Relaxed structures: C5H5Cl3Ti

Hydrostatic pressure was applied to C5H5Cl3Ti. The atoms and the lattice relaxed at each pressure.

C5H5Cl3Ti (P21/m), relaxed in r2SCAN+D3(BJ):
{"group": "P2_1/m", "cell": {"a": 6.515, "b": 10.384, "c": 6.544, "beta": 117.12}, "sites": [["C", "2e", 0.3732, 0.75, 0.1378], ["C", "4f", 0.2606, 0.1821, 0.7703], ["C", "4f", 0.4868, 0.14, 0.8257], ["Cl", "2e", 0.3515, 0.75, 0.6002], ["Cl", "4f", 0.1395, 0.082, 0.274], ["H", "2e", 0.193, 0.75, 0.0959], ["H", "4f", 0.1125, 0.121, 0.7255], ["H", "4f", 0.4596, 0.5412, 0.1702], ["Ti", "2e", 0.3482, 0.25, 0.4764]]}

C5H5Cl3Ti (P21/m), relaxed in rVV10:
{"group": "P2_1/m", "cell": {"a": 6.504, "b": 10.303, "c": 6.541, "beta": 117.03}, "sites": [["C", "2e", 0.3726, 0.75, 0.1358], ["C", "4f", 0.258, 0.1812, 0.7695], ["C", "4f", 0.4862, 0.1384, 0.8269], ["Cl", "2e", 0.3466, 0.75, 0.602], ["Cl", "4f", 0.1381, 0.0795, 0.2683], ["H", "2e", 0.1904, 0.75, 0.0914], ["H", "4f", 0.1087, 0.1191, 0.7243], ["H", "4f", 0.4592, 0.5383, 0.1677], ["Ti", "2e", 0.3486, 0.25, 0.473]]}

C5H5Cl3Ti (P21/m), relaxed in HSE06+D3(BJ):
{"group": "P2_1/m", "cell": {"a": 6.522, "b": 10.306, "c": 6.539, "beta": 117.08}, "sites": [["C", "2e", 0.3764, 0.75, 0.1397], ["C", "4f", 0.2586, 0.1818, 0.7665], ["C", "4f", 0.484, 0.1395, 0.8229], ["Cl", "2e", 0.352, 0.75, 0.5978], ["Cl", "4f", 0.1408, 0.0816, 0.2744], ["H", "2e", 0.1962, 0.75, 0.0962], ["H", "4f", 0.1108, 0.1202, 0.7217], ["H", "4f", 0.4622, 0.5402, 0.1726], ["Ti", "2e", 0.3483, 0.25, 0.4769]]}

C5H5Cl3Ti (P21/m), at 0.5 GPa, relaxed in r2SCAN+D3(BJ):
{"group": "P2_1/m", "cell": {"a": 6.39, "b": 10.273, "c": 6.455, "beta": 116.88}, "sites": [["C", "2e", 0.363, 0.75, 0.1311], ["C", "4f", 0.2654, 0.1814, 0.7804], ["C", "4f", 0.4949, 0.1388, 0.8337], ["Cl", "2e", 0.3439, 0.75, 0.5995], ["Cl", "4f", 0.1387, 0.0805, 0.2777], ["H", "2e", 0.1802, 0.75, 0.0911], ["H", "4f", 0.1149, 0.1197, 0.7361], ["H", "4f", 0.4509, 0.5391, 0.1631], ["Ti", "2e", 0.352, 0.25, 0.4811]]}

C5H5Cl3Ti (P21/m), at 0.5 GPa, relaxed in rVV10:
{"group": "P2_1/m", "cell": {"a": 6.391, "b": 10.226, "c": 6.461, "beta": 116.77}, "sites": [["C", "2e", 0.3627, 0.75, 0.1293], ["C", "4f", 0.2631, 0.1807, 0.7797], ["C", "4f", 0.4942, 0.1376, 0.8348], ["Cl", "2e", 0.3391, 0.75, 0.6006], ["Cl", "4f", 0.1379, 0.0785, 0.2728], ["H", "2e", 0.1782, 0.75, 0.0868], ["H", "4f", 0.1117, 0.1182, 0.7351], ["H", "4f", 0.4507, 0.5368, 0.1608], ["Ti", "2e", 0.3527, 0.25, 0.478]]}

C5H5Cl3Ti (P21/m), at 0.5 GPa, relaxed in HSE06+D3(BJ):
{"group": "P2_1/m", "cell": {"a": 6.4, "b": 10.201, "c": 6.442, "beta": 116.82}, "sites": [["C", "2e", 0.3665, 0.75, 0.1331], ["C", "4f", 0.2632, 0.1812, 0.7763], ["C", "4f", 0.4918, 0.1384, 0.8307], ["Cl", "2e", 0.3451, 0.75, 0.5982], ["Cl", "4f", 0.1397, 0.0802, 0.2773], ["H", "2e", 0.1836, 0.75, 0.0912], ["H", "4f", 0.1131, 0.1189, 0.732], ["H", "4f", 0.4537, 0.5381, 0.1657], ["Ti", "2e", 0.3518, 0.25, 0.481]]}

C5H5Cl3Ti (P21/m), at 1 GPa, relaxed in r2SCAN+D3(BJ):
{"group": "P2_1/m", "cell": {"a": 6.289, "b": 10.194, "c": 6.388, "beta": 116.59}, "sites": [["C", "2e", 0.3546, 0.75, 0.1256], ["C", "4f", 0.2694, 0.1809, 0.7894], ["C", "4f", 0.4984, 0.638, 0.1594], ["Cl", "2e", 0.3373, 0.75, 0.5978], ["Cl", "4f", 0.1386, 0.0793, 0.2822], ["H", "2e", 0.1697, 0.75, 0.0874], ["H", "4f", 0.1169, 0.1187, 0.7458], ["H", "4f", 0.4438, 0.5376, 0.1571], ["Ti", "2e", 0.3554, 0.25, 0.4857]]}

C5H5Cl3Ti (P21/m), at 1 GPa, relaxed in rVV10:
{"group": "P2_1/m", "cell": {"a": 6.298, "b": 10.171, "c": 6.396, "beta": 116.48}, "sites": [["C", "2e", 0.3557, 0.75, 0.1242], ["C", "4f", 0.266, 0.1803, 0.7876], ["C", "4f", 0.4997, 0.1371, 0.841], ["Cl", "2e", 0.3327, 0.75, 0.5988], ["Cl", "4f", 0.1381, 0.0778, 0.2766], ["H", "2e", 0.1692, 0.75, 0.0832], ["H", "4f", 0.1129, 0.1176, 0.7435], ["H", "4f", 0.4448, 0.5357, 0.1555], ["Ti", "2e", 0.3558, 0.25, 0.4822]]}

C5H5Cl3Ti (P21/m), at 1 GPa, relaxed in HSE06+D3(BJ):
{"group": "P2_1/m", "cell": {"a": 6.282, "b": 10.144, "c": 6.363, "beta": 116.38}, "sites": [["C", "2e", 0.3587, 0.75, 0.1283], ["C", "4f", 0.266, 0.1808, 0.7846], ["C", "4f", 0.4977, 0.1379, 0.8369], ["Cl", "2e", 0.3381, 0.75, 0.5979], ["Cl", "4f", 0.1389, 0.0796, 0.2808], ["H", "2e", 0.1734, 0.75, 0.088], ["H", "4f", 0.1137, 0.1183, 0.7409], ["H", "4f", 0.4473, 0.537, 0.1604], ["Ti", "2e", 0.3547, 0.25, 0.4847]]}

C5H5Cl3Ti (P21/m), at 2 GPa, relaxed in r2SCAN+D3(BJ):
{"group": "P2_1/m", "cell": {"a": 6.139, "b": 10.08, "c": 6.293, "beta": 116.38}, "sites": [["C", "2e", 0.3388, 0.75, 0.1154], ["C", "4f", 0.2784, 0.1802, 0.8055], ["C", "4f", 0.4852, 0.6369, 0.1469], ["Cl", "2e", 0.3271, 0.75, 0.5936], ["Cl", "4f", 0.1399, 0.0775, 0.2916], ["H", "2e", 0.1507, 0.75, 0.0804], ["H", "4f", 0.123, 0.1174, 0.7633], ["H", "4f", 0.4299, 0.5354, 0.146], ["Ti", "2e", 0.3616, 0.25, 0.4951]]}

C5H5Cl3Ti (P21/m), at 2 GPa, relaxed in rVV10:
{"group": "P2_1/m", "cell": {"a": 6.152, "b": 10.068, "c": 6.312, "beta": 116.23}, "sites": [["C", "2e", 0.3391, 0.75, 0.1148], ["C", "4f", 0.2764, 0.1797, 0.8043], ["C", "4f", 0.4862, 0.636, 0.1468], ["Cl", "2e", 0.3232, 0.75, 0.5954], ["Cl", "4f", 0.1388, 0.0762, 0.2869], ["H", "2e", 0.1498, 0.75, 0.0779], ["H", "4f", 0.1204, 0.1163, 0.7619], ["H", "4f", 0.4302, 0.5338, 0.145], ["Ti", "2e", 0.3621, 0.25, 0.4916]]}

C5H5Cl3Ti (P21/m), at 2 GPa, relaxed in HSE06+D3(BJ):
{"group": "P2_1/m", "cell": {"a": 6.159, "b": 10.004, "c": 6.267, "beta": 116.33}, "sites": [["C", "2e", 0.3456, 0.75, 0.1192], ["C", "4f", 0.2732, 0.1799, 0.7976], ["C", "4f", 0.4914, 0.6364, 0.1523], ["Cl", "2e", 0.3298, 0.75, 0.5953], ["Cl", "4f", 0.1391, 0.0774, 0.2862], ["H", "2e", 0.1575, 0.75, 0.0812], ["H", "4f", 0.1182, 0.1165, 0.7542], ["H", "4f", 0.4359, 0.5342, 0.151], ["Ti", "2e", 0.3599, 0.25, 0.4912]]}
